Cubic KRbAgAlF6 from first principles

This crystal was derived from Rb2AgAlF6 (Fm-3m) by replacing 50% of the Rb by K in an ordered pattern.

How was it computed?
PBEsol: plane-wave DFT (our DFT code), gave the structure
HSE06@PBE: hybrid DFT (GPAW), at the PBEsol geometry
PET-MAD-S 1.6: machine-learned potential, relaxed for itself
r2SCAN+D3(BJ): meta-GGA DFT (our DFT code), at the PBEsol geometry

Computing times, on virtual CPUs of a shared Intel Xeon (Granite Rapids) server
Method | k-points | One run
PBEsol (our DFT code) | 5×5×5 | 21 s on 1 CPU
r2SCAN+D3(BJ) (our DFT code) | 5×5×5 | 74 s on 1 CPU
HSE06@PBE (GPAW) | 3×3×3 | not given
PET-MAD-S 1.6 | n/a | under 1 s on 1 CPU
One run is the wall time to compute the 10-atom cell from scratch, at fixed geometry with those k-points, plus any analysis of its bands, orbitals and charges, which differs between methods.

What does the calculation predict?
Band gap (eV): PBEsol gives 3.01, HSE06@PBE gives 5.19, r2SCAN+D3(BJ) gives 3.74
Formation energy (eV/atom): PBEsol gives −2.775, PET-MAD-S 1.6 gives −3.079
Volume per atom (Å³): PBEsol gives 14.94, PET-MAD-S 1.6 gives 14.92
Mean static permittivity: PBEsol gives 11.0
Bulk modulus (GPa): PBEsol gives 55, PET-MAD-S 1.6 gives 57
Harmonic-mean electron mass (m_e): PBEsol gives 0.533, r2SCAN+D3(BJ) gives 0.558
Mean electronic permittivity: PBEsol gives 2.32, r2SCAN+D3(BJ) gives 2.19
Shear modulus (GPa): PBEsol gives 15, PET-MAD-S 1.6 gives 19

In PBEsol the gap is direct; the valence edge is mainly Ag d.

What is known of its stability?
At 0 K, PBEsol finds it unstable, with imaginary vibration at the zone centre (down to 41i cm⁻¹).

Where are the atoms?
The crystal is cubic, F-43m (No. 216), with a = 8.424 Å. Its sites are F 24f (0, 0, 0.216); Al 4a (0, 0, 0); K 4d (1/4, 1/4, 3/4); Rb 4c (1/4, 1/4, 1/4); Ag 4b (0, 0, 1/2). Al has 6 F at 1.82 Å; Ag has 6 F at 2.39 Å.